Relaxed structures: RuCoNiSi6

In RuCoNiSi6, every Ru atom was replaced by Mo, Pd, Ir or Pt. Each began in the structure of RuCoNiSi6, and the atoms and the lattice relaxed within its symmetry.

MoCoNiSi6 (Imm2), relaxed in r2SCAN (VASP):
{"group": "Imm2", "cell": {"a": 3.626, "b": 6.248, "c": 10.893}, "sites": [["Co", "2a", 0, 0, 0.3102], ["Mo", "2a", 0, 0, 0.0196], ["Ni", "2a", 0, 0, 0.6719], ["Si", "4d", 0, 0.2097, 0.4932], ["Si", "4d", 0, 0.2558, 0.8321], ["Si", "4d", 0, 0.2848, 0.1739]]}

PdCoNiSi6 (Imm2), relaxed in PBEsol (VASP):
{"group": "Imm2", "cell": {"a": 3.836, "b": 5.561, "c": 11.512}, "sites": [["Co", "2a", 0, 0, 0.3311], ["Ni", "2a", 0, 0, 0.6686], ["Pd", "2a", 0, 0, 0.0004], ["Si", "4d", 0, 0.2277, 0.4981], ["Si", "4d", 0, 0.2586, 0.1742], ["Si", "4d", 0, 0.2643, 0.8276]]}

IrCoNiSi6 (Imm2), relaxed in r2SCAN (VASP):
{"group": "Imm2", "cell": {"a": 3.825, "b": 5.525, "c": 11.496}, "sites": [["Co", "2a", 0, 0, 0.3308], ["Ir", "2a", 0, 0, 0.0005], ["Ni", "2a", 0, 0, 0.6689], ["Si", "4d", 0, 0.2281, 0.4974], ["Si", "4d", 0, 0.2577, 0.1737], ["Si", "4d", 0, 0.2646, 0.8287]]}

PtCoNiSi6 (Imm2), relaxed in r2SCAN (VASP):
{"group": "Imm2", "cell": {"a": 3.844, "b": 5.566, "c": 11.532}, "sites": [["Co", "2a", 0, 0, 0.3312], ["Ni", "2a", 0, 0, 0.6685], ["Pt", "2a", 0, 0, 0.0005], ["Si", "4d", 0, 0.2255, 0.4978], ["Si", "4d", 0, 0.2594, 0.1754], ["Si", "4d", 0, 0.266, 0.8267]]}
